Relaxed structures: Fe3PtPdNi3

One point defect at a time was put into Fe3PtPdNi3: Ni-on-Fe antisite (next to 4 Fe, 4 Ni and 4 Pd); Pt-on-Pd antisite; Ni-on-Pt antisite. The perfect cell has 32 atoms. Its lattice was held, and the atoms relaxed.

Fe3PtPdNi3 (P4mm), spin-polarized, relaxed in r2SCAN:
{"group": "P4mm", "cell": {"a": 3.648, "c": 7.457}, "sites": [["Fe", "1a", 0, 0, 0.4813], ["Fe", "2c", 0, 0.5, 0.7564], ["Ni", "1a", 0, 0, 0.003], ["Ni", "2c", 0, 0.5, 0.2502], ["Pd", "1b", 0.5, 0.5, 0.4954], ["Pt", "1b", 0.5, 0.5, 0.0072]]}

Fe3PtPdNi3 (P4mm), spin-polarized, relaxed in PBEsol:
{"group": "P4mm", "cell": {"a": 3.615, "c": 7.35}, "sites": [["Fe", "1b", 0.5, 0.5, 0.4868], ["Fe", "2c", 0, 0.5, 0.755], ["Ni", "1b", 0.5, 0.5, 0.9999], ["Ni", "2c", 0, 0.5, 0.2515], ["Pd", "1a", 0, 0, 0.4963], ["Pt", "1a", 0, 0, 0.004]]}

Fe3PtPdNi3 (P4mm), spin-polarized, relaxed in r2SCAN+rVV10:
{"group": "P4mm", "cell": {"a": 3.634, "c": 7.429}, "sites": [["Fe", "1b", 0.5, 0.5, 0.4818], ["Fe", "2c", 0, 0.5, 0.7562], ["Ni", "1b", 0.5, 0.5, 0.0032], ["Ni", "2c", 0, 0.5, 0.2501], ["Pd", "1a", 0, 0, 0.4953], ["Pt", "1a", 0, 0, 0.0071]]}

A neutral Ni-on-Fe antisite (next to 4 Fe, 4 Ni and 4 Pd) in Fe3PtPdNi3 (P4mm), 32-atom cell, spin-polarized, relaxed in r2SCAN:
{"group": "I4mm", "cell": {"a": 7.296, "c": 14.915}, "sites": [["Fe", "2a", 0, 0, 0.0091], ["Fe", "4b", 0, 0.5, 0.0117], ["Fe", "8d", 0, 0.2503, 0.3732], ["Fe", "8d", 0, 0.2506, 0.8721], ["Ni", "2a", 0, 0, 0.25], ["Ni", "2a", 0, 0, 0.4975], ["Ni", "2a", 0, 0, 0.7481], ["Ni", "4b", 0, 0.5, 0.2474], ["Ni", "8d", 0, 0.2474, 0.6248], ["Ni", "8d", 0, 0.2488, 0.1253], ["Pd", "8c", 0.2493, 0.2493, 0.5021], ["Pt", "8c", 0.2499, 0.2499, 0.7469]]}

A neutral Ni-on-Fe antisite (next to 4 Fe, 4 Ni and 4 Pd) in Fe3PtPdNi3 (P4mm), 32-atom cell, spin-polarized, relaxed in PBEsol:
{"group": "I4mm", "cell": {"a": 7.229, "c": 14.7}, "sites": [["Fe", "2a", 0, 0, 0.0075], ["Fe", "4b", 0, 0.5, 0.0086], ["Fe", "8d", 0, 0.2504, 0.3738], ["Fe", "8d", 0, 0.2505, 0.8726], ["Ni", "2a", 0, 0, 0.2514], ["Ni", "2a", 0, 0, 0.4967], ["Ni", "2a", 0, 0, 0.7498], ["Ni", "4b", 0, 0.5, 0.2489], ["Ni", "8d", 0, 0.2483, 0.6243], ["Ni", "8d", 0, 0.2492, 0.1246], ["Pd", "8c", 0.2497, 0.2497, 0.5013], ["Pt", "8c", 0.25, 0.25, 0.7483]]}

A neutral Ni-on-Fe antisite (next to 4 Fe, 4 Ni and 4 Pd) in Fe3PtPdNi3 (P4mm), 32-atom cell, spin-polarized, relaxed in r2SCAN+rVV10:
{"group": "I4mm", "cell": {"a": 7.268, "c": 14.858}, "sites": [["Fe", "2a", 0, 0, 0.009], ["Fe", "4b", 0, 0.5, 0.0113], ["Fe", "8d", 0, 0.2504, 0.3733], ["Fe", "8d", 0, 0.2507, 0.8722], ["Ni", "2a", 0, 0, 0.25], ["Ni", "2a", 0, 0, 0.4977], ["Ni", "2a", 0, 0, 0.7481], ["Ni", "4b", 0, 0.5, 0.2472], ["Ni", "8d", 0, 0.2474, 0.6248], ["Ni", "8d", 0, 0.2489, 0.1253], ["Pd", "8c", 0.2493, 0.2493, 0.5021], ["Pt", "8c", 0.2499, 0.2499, 0.7469]]}

A neutral Pt-on-Pd antisite in Fe3PtPdNi3 (P4mm), 32-atom cell, spin-polarized, relaxed in r2SCAN:
{"group": "I4mm", "cell": {"a": 7.296, "c": 14.915}, "sites": [["Fe", "8c", 0.2498, 0.2498, 0.7592], ["Fe", "8d", 0, 0.2497, 0.1216], ["Fe", "8d", 0, 0.2504, 0.6219], ["Ni", "8c", 0.25, 0.25, 0.4985], ["Ni", "8d", 0, 0.2498, 0.3751], ["Ni", "8d", 0, 0.2504, 0.8749], ["Pd", "2a", 0, 0, 0.7523], ["Pd", "4b", 0, 0.5, 0.2524], ["Pt", "2a", 0, 0, 0.2522], ["Pt", "2a", 0, 0, 0.4973], ["Pt", "2a", 0, 0, 0.9957], ["Pt", "4b", 0, 0.5, 0.4964]]}

A neutral Pt-on-Pd antisite in Fe3PtPdNi3 (P4mm), 32-atom cell, spin-polarized, relaxed in PBEsol:
{"group": "I4mm", "cell": {"a": 7.229, "c": 14.7}, "sites": [["Fe", "8c", 0.2497, 0.2497, 0.7565], ["Fe", "8d", 0, 0.2497, 0.1223], ["Fe", "8d", 0, 0.2505, 0.6226], ["Ni", "8c", 0.25, 0.25, 0.5001], ["Ni", "8d", 0, 0.25, 0.3744], ["Ni", "8d", 0, 0.2501, 0.8742], ["Pd", "2a", 0, 0, 0.7517], ["Pd", "4b", 0, 0.5, 0.2518], ["Pt", "2a", 0, 0, 0.2519], ["Pt", "2a", 0, 0, 0.4988], ["Pt", "2a", 0, 0, 0.9975], ["Pt", "4b", 0, 0.5, 0.498]]}

A neutral Pt-on-Pd antisite in Fe3PtPdNi3 (P4mm), 32-atom cell, spin-polarized, relaxed in r2SCAN+rVV10:
{"group": "I4mm", "cell": {"a": 7.268, "c": 14.858}, "sites": [["Fe", "8c", 0.2497, 0.2497, 0.759], ["Fe", "8d", 0, 0.2498, 0.1217], ["Fe", "8d", 0, 0.2504, 0.6221], ["Ni", "8c", 0.25, 0.25, 0.4984], ["Ni", "8d", 0, 0.2499, 0.3751], ["Ni", "8d", 0, 0.2503, 0.8749], ["Pd", "2a", 0, 0, 0.7524], ["Pd", "4b", 0, 0.5, 0.2524], ["Pt", "2a", 0, 0, 0.2523], ["Pt", "2a", 0, 0, 0.4973], ["Pt", "2a", 0, 0, 0.9958], ["Pt", "4b", 0, 0.5, 0.4965]]}

A neutral Ni-on-Pt antisite in Fe3PtPdNi3 (P4mm), 32-atom cell, spin-polarized, relaxed in r2SCAN:
{"group": "I4mm", "cell": {"a": 7.296, "c": 14.915}, "sites": [["Fe", "8c", 0.2498, 0.2498, 0.2595], ["Fe", "8d", 0, 0.2452, 0.1193], ["Fe", "8d", 0, 0.2512, 0.6217], ["Ni", "2a", 0, 0, 0.9962], ["Ni", "8c", 0.2454, 0.2454, 0.9981], ["Ni", "8d", 0, 0.2452, 0.8772], ["Ni", "8d", 0, 0.2499, 0.3753], ["Pd", "2a", 0, 0, 0.2521], ["Pd", "2a", 0, 0, 0.7526], ["Pd", "4b", 0, 0.5, 0.2526], ["Pt", "2a", 0, 0, 0.4972], ["Pt", "4b", 0, 0.5, 0.4961]]}

A neutral Ni-on-Pt antisite in Fe3PtPdNi3 (P4mm), 32-atom cell, spin-polarized, relaxed in PBEsol:
{"group": "I4mm", "cell": {"a": 7.229, "c": 14.7}, "sites": [["Fe", "8c", 0.2499, 0.2499, 0.2567], ["Fe", "8d", 0, 0.2452, 0.1201], ["Fe", "8d", 0, 0.2511, 0.6224], ["Ni", "2a", 0, 0, 0.9984], ["Ni", "8c", 0.2458, 0.2458, 0.9998], ["Ni", "8d", 0, 0.2455, 0.8764], ["Ni", "8d", 0, 0.2501, 0.3745], ["Pd", "2a", 0, 0, 0.2517], ["Pd", "2a", 0, 0, 0.752], ["Pd", "4b", 0, 0.5, 0.2522], ["Pt", "2a", 0, 0, 0.4984], ["Pt", "4b", 0, 0.5, 0.4978]]}

A neutral Ni-on-Pt antisite in Fe3PtPdNi3 (P4mm), 32-atom cell, spin-polarized, relaxed in r2SCAN+rVV10:
{"group": "I4mm", "cell": {"a": 7.268, "c": 14.858}, "sites": [["Fe", "8c", 0.2498, 0.2498, 0.2592], ["Fe", "8d", 0, 0.2452, 0.1194], ["Fe", "8d", 0, 0.2512, 0.6219], ["Ni", "2a", 0, 0, 0.9963], ["Ni", "8c", 0.2455, 0.2455, 0.998], ["Ni", "8d", 0, 0.2452, 0.8772], ["Ni", "8d", 0, 0.2499, 0.3753], ["Pd", "2a", 0, 0, 0.2522], ["Pd", "2a", 0, 0, 0.7526], ["Pd", "4b", 0, 0.5, 0.2527], ["Pt", "2a", 0, 0, 0.4972], ["Pt", "4b", 0, 0.5, 0.4962]]}
